Relaxed structures: Lu2TaNbO8

In Lu2TaNbO8, every Lu atom was replaced by Al, Y or La. Each began in the structure of Lu2TaNbO8, and the atoms and the lattice relaxed within its symmetry.

Lu2TaNbO8 (P-1), relaxed in r2SCAN (VASP):
{"group": "P-1", "cell": {"a": 5.065, "b": 5.385, "c": 10.509, "alpha": 90.02, "beta": 95.88, "gamma": 90.0}, "sites": [["Lu", "2i", 0.0012, 0.7661, 0.8749], ["Lu", "2i", 0.0017, 0.2402, 0.6254], ["Nb", "2i", 0.4979, 0.2936, 0.3754], ["O", "2i", 0.248, 0.0753, 0.2972], ["O", "2i", 0.2489, 0.9233, 0.047], ["O", "2i", 0.2496, 0.922, 0.5461], ["O", "2i", 0.2512, 0.0783, 0.7959], ["O", "2i", 0.2585, 0.5598, 0.2431], ["O", "2i", 0.2624, 0.4379, 0.4928], ["O", "2i", 0.2639, 0.439, 0.9944], ["O", "2i", 0.2675, 0.5621, 0.744], ["Ta", "2i", 0.4978, 0.6989, 0.1254]]}

Lu2TaNbO8 (P-1), relaxed in PBEsol (VASP):
{"group": "P-1", "cell": {"a": 5.052, "b": 5.356, "c": 10.46, "alpha": 90.0, "beta": 83.82, "gamma": 89.99}, "sites": [["Lu", "2i", 0.0019, 0.2393, 0.3748], ["Lu", "2i", 0.0019, 0.7652, 0.1248], ["Nb", "2i", 0.4977, 0.2954, 0.6245], ["O", "2i", 0.247, 0.0746, 0.7024], ["O", "2i", 0.2479, 0.9257, 0.9526], ["O", "2i", 0.2488, 0.9232, 0.4535], ["O", "2i", 0.2499, 0.076, 0.2038], ["O", "2i", 0.258, 0.5593, 0.7564], ["O", "2i", 0.2621, 0.439, 0.5067], ["O", "2i", 0.263, 0.4409, 0.0056], ["O", "2i", 0.267, 0.5604, 0.2559], ["Ta", "2i", 0.4979, 0.6982, 0.8745]]}

Al2TaNbO8 (P-1), relaxed in PBEsol (VASP):
{"group": "P-1", "cell": {"a": 4.534, "b": 5.45, "c": 9.755, "alpha": 89.99, "beta": 88.41, "gamma": 89.98}, "sites": [["Al", "2i", 0.0017, 0.1562, 0.6255], ["Al", "2i", 0.0018, 0.8458, 0.8756], ["Nb", "2i", 0.498, 0.3115, 0.3761], ["O", "2i", 0.2212, 0.112, 0.2862], ["O", "2i", 0.2228, 0.889, 0.0367], ["O", "2i", 0.2234, 0.8897, 0.5351], ["O", "2i", 0.225, 0.1094, 0.7856], ["O", "2i", 0.2647, 0.6185, 0.2944], ["O", "2i", 0.2661, 0.3819, 0.0442], ["O", "2i", 0.2674, 0.3824, 0.5432], ["O", "2i", 0.2686, 0.6174, 0.793], ["Ta", "2i", 0.4986, 0.681, 0.1261]]}

Y2TaNbO8 (P-1), relaxed in r2SCAN (VASP):
{"group": "P-1", "cell": {"a": 5.115, "b": 5.447, "c": 10.623, "alpha": 90.0, "beta": 96.14, "gamma": 90.01}, "sites": [["Nb", "2i", 0.4976, 0.7023, 0.3753], ["O", "2i", 0.2504, 0.9198, 0.2993], ["O", "2i", 0.2515, 0.0806, 0.0491], ["O", "2i", 0.2525, 0.0823, 0.5482], ["O", "2i", 0.2537, 0.9178, 0.798], ["O", "2i", 0.2615, 0.4392, 0.2431], ["O", "2i", 0.2653, 0.5623, 0.4928], ["O", "2i", 0.2668, 0.5607, 0.9943], ["O", "2i", 0.2705, 0.4381, 0.7441], ["Ta", "2i", 0.4979, 0.3044, 0.1254], ["Y", "2i", 0.0019, 0.7603, 0.6253], ["Y", "2i", 0.0019, 0.2348, 0.8753]]}

Y2TaNbO8 (P-1), relaxed in PBEsol (VASP):
{"group": "P-1", "cell": {"a": 5.098, "b": 5.407, "c": 10.567, "alpha": 90.0, "beta": 83.53, "gamma": 89.99}, "sites": [["Nb", "2i", 0.4978, 0.2991, 0.6246], ["O", "2i", 0.2496, 0.0781, 0.7002], ["O", "2i", 0.2502, 0.922, 0.9506], ["O", "2i", 0.2512, 0.9197, 0.4513], ["O", "2i", 0.252, 0.0797, 0.2017], ["O", "2i", 0.2609, 0.5587, 0.7568], ["O", "2i", 0.2647, 0.4396, 0.5071], ["O", "2i", 0.2657, 0.4414, 0.0059], ["O", "2i", 0.2693, 0.5598, 0.2561], ["Ta", "2i", 0.4981, 0.6947, 0.8745], ["Y", "2i", 0.0018, 0.2397, 0.3748], ["Y", "2i", 0.0018, 0.765, 0.1248]]}

La2TaNbO8 (P-1), relaxed in PBEsol (VASP):
{"group": "P-1", "cell": {"a": 5.288, "b": 5.664, "c": 10.911, "alpha": 90.0, "beta": 96.77, "gamma": 90.01}, "sites": [["La", "2i", 0.0017, 0.2342, 0.8752], ["La", "2i", 0.0018, 0.7611, 0.6252], ["Nb", "2i", 0.4979, 0.6866, 0.3753], ["O", "2i", 0.2573, 0.0968, 0.0575], ["O", "2i", 0.2575, 0.9034, 0.3081], ["O", "2i", 0.2591, 0.0988, 0.5572], ["O", "2i", 0.2593, 0.9017, 0.8064], ["O", "2i", 0.2728, 0.441, 0.2448], ["O", "2i", 0.276, 0.5603, 0.4946], ["O", "2i", 0.2774, 0.5594, 0.996], ["O", "2i", 0.2803, 0.4399, 0.7458], ["Ta", "2i", 0.4982, 0.3189, 0.1254]]}

La2TaNbO8 (P-1), held on the lattice of Lu2TaNbO8, relaxed in r2SCAN (VASP):
{"group": "P-1", "cell": {"a": 5.065, "b": 5.387, "c": 10.509, "alpha": 90.05, "beta": 95.87, "gamma": 90.03}, "sites": [["La", "2i", 0.0017, 0.2364, 0.8749], ["La", "2i", 0.0018, 0.7608, 0.6249], ["Nb", "2i", 0.4984, 0.7004, 0.3752], ["O", "2i", 0.2659, 0.4445, 0.2404], ["O", "2i", 0.2669, 0.9272, 0.2979], ["O", "2i", 0.2683, 0.0714, 0.047], ["O", "2i", 0.2693, 0.0737, 0.5466], ["O", "2i", 0.2698, 0.5556, 0.4902], ["O", "2i", 0.2701, 0.555, 0.9916], ["O", "2i", 0.2713, 0.9279, 0.7959], ["O", "2i", 0.2734, 0.4453, 0.7413], ["Ta", "2i", 0.4987, 0.3038, 0.1252]]}

La2TaNbO8 (P-1), held on the lattice of Lu2TaNbO8, relaxed in PBEsol (VASP):
{"group": "P-1", "cell": {"a": 5.052, "b": 5.357, "c": 10.461, "alpha": 90.0, "beta": 83.82, "gamma": 89.99}, "sites": [["La", "2i", 0.0016, 0.7635, 0.1252], ["La", "2i", 0.0016, 0.2392, 0.3752], ["Nb", "2i", 0.4987, 0.3008, 0.6248], ["O", "2i", 0.2656, 0.5544, 0.759], ["O", "2i", 0.2666, 0.0709, 0.7024], ["O", "2i", 0.268, 0.9311, 0.9535], ["O", "2i", 0.269, 0.9283, 0.4537], ["O", "2i", 0.2691, 0.4463, 0.0081], ["O", "2i", 0.2692, 0.4455, 0.5094], ["O", "2i", 0.2704, 0.0696, 0.2048], ["O", "2i", 0.2725, 0.5536, 0.2585], ["Ta", "2i", 0.4988, 0.6955, 0.8748]]}
